Computed properties of CrHfF6 (Fm-3m)

This crystal was built from NiZrF6 (Fm-3m) by replacing Zr by Hf, then replacing Ni by Cr.

The geometry is from PBE (Quantum ESPRESSO, 45 Ry cutoff) under symmetry constraints. Values from the machine-learned potential SevenNet-l3i5 follow a separate relaxation.

Computing times, on virtual CPUs of a shared server
Method | k-points | One run
PBE (Quantum ESPRESSO) | 9×9×9 | 1.9 min on 4 CPUs
SevenNet-l3i5 | n/a | under 1 s on 1 CPU
One run is the wall time to compute the 8-atom cell from scratch, at fixed geometry with those k-points, plus any analysis of its bands, orbitals and charges, which differs between methods.

A machine-learned potential finds that this structure, once disturbed, distorts and gains at least 10 meV per atom. The density of states is a broadened average over interpolated bands, and can be 20% or more from the value at the Fermi level itself. PBE often misses the gap of magnetic compounds like this one. Bulk CrHfF6 was computed with parallel spins. At its relaxed geometry under PBE, one antiparallel start ends within 15 meV per magnetic atom, so the true order is left open.

The crystal is cubic (Fm-3m). Its primitive cell in extended XYZ format, in Å:
8
Lattice="0 4.1149 4.1149 4.1149 0 4.1149 4.1149 4.1149 0" pbc="T T T"
F 2.013 4.115 4.115
F 6.217 4.115 4.115
F 4.115 2.013 4.115
F 4.115 6.217 4.115
F 4.115 4.115 2.013
F 4.115 4.115 6.217
Cr 4.115 4.115 4.115
Hf 0 0 0

Property | Method and value
Formation energy (eV/atom) | PBE gives −3.206
Spin moment per atom (μB) | PBE gives 0.50
Volume per atom (Å³) | PBE gives 17.42, SevenNet-l3i5 gives 17.60
Density of states at E_F (states/eV per atom) | PBE gives 0.55

It has no band gap in PBE, and the states at the Fermi level are mainly Cr d.

At 0 K, SevenNet-l3i5 finds it unstable against strain.